Relaxed structures: Cd3SSe2

In Cd3SSe2, every Cd atom was replaced by Mg or Zn. Each began in the structure of Cd3SSe2, and the atoms and the lattice relaxed within its symmetry.

Cd3SSe2 (I-4m2), relaxed in PBE (VASP):
{"group": "I-4m2", "cell": {"a": 4.324, "c": 18.314}, "sites": [["Cd", "2b", 0, 0, 0.5], ["Cd", "4e", 0, 0, 0.1721], ["S", "2c", 0, 0.5, 0.25], ["Se", "4f", 0, 0.5, 0.5861]]}

Cd3SSe2 (I-4m2), relaxed in revPBE+D3(BJ) (SIESTA):
{"group": "I-4m2", "cell": {"a": 4.28, "c": 18.07}, "sites": [["Cd", "2b", 0, 0, 0.5], ["Cd", "4e", 0, 0, 0.1728], ["S", "2c", 0, 0.5, 0.25], ["Se", "4f", 0, 0.5, 0.5865]]}

Mg3SSe2 (I-4m2), relaxed in PBE (VASP):
{"group": "I-4m2", "cell": {"a": 4.169, "c": 17.635}, "sites": [["Mg", "2b", 0, 0, 0.5], ["Mg", "4e", 0, 0, 0.1728], ["S", "2c", 0, 0.5, 0.25], ["Se", "4f", 0, 0.5, 0.5866]]}

Mg3SSe2 (I-4m2), relaxed in revPBE+D3(BJ) (SIESTA):
{"group": "I-4m2", "cell": {"a": 4.14, "c": 17.402}, "sites": [["Mg", "2b", 0, 0, 0.5], ["Mg", "4e", 0, 0, 0.1732], ["S", "2c", 0, 0.5, 0.25], ["Se", "4f", 0, 0.5, 0.5869]]}

Zn3SSe2 (I-4m2), relaxed in PBE (VASP):
{"group": "I-4m2", "cell": {"a": 3.99, "c": 16.899}, "sites": [["S", "2c", 0, 0.5, 0.25], ["Se", "4f", 0, 0.5, 0.5863], ["Zn", "2b", 0, 0, 0.5], ["Zn", "4e", 0, 0, 0.1726]]}

Zn3SSe2 (I-4m2), relaxed in revPBE+D3(BJ) (SIESTA):
{"group": "I-4m2", "cell": {"a": 3.965, "c": 16.751}, "sites": [["S", "2c", 0, 0.5, 0.25], ["Se", "4f", 0, 0.5, 0.5866], ["Zn", "2b", 0, 0, 0.5], ["Zn", "4e", 0, 0, 0.1731]]}
